Relaxed structures: Cu

In pure Cu, one Cu atom in 27 was replaced by Mn, Ag or Au. All runs used one cell of 27 atoms, in which the atoms and the lattice relaxed.

Mn substituting for Cu in Cu (Fm-3m), 1 in 27, spin-polarized, relaxed in PBE (VASP):
{"group": "Fm-3m", "cell": {"a": 10.925}, "sites": [["Cu", "24e", 0, 0, 0.3333], ["Cu", "32f", 0.1666, 0.1666, 0.3334], ["Cu", "48h", 0, 0.1673, 0.1673], ["Mn", "4a", 0, 0, 0]]}

Au substituting for Cu in Cu (Fm-3m), 1 in 27, relaxed in PBE (VASP):
{"group": "Fm-3m", "cell": {"a": 10.971}, "sites": [["Au", "4a", 0, 0, 0], ["Cu", "24e", 0, 0, 0.3337], ["Cu", "32f", 0.1666, 0.1666, 0.3334], ["Cu", "48h", 0, 0.1697, 0.1697]]}
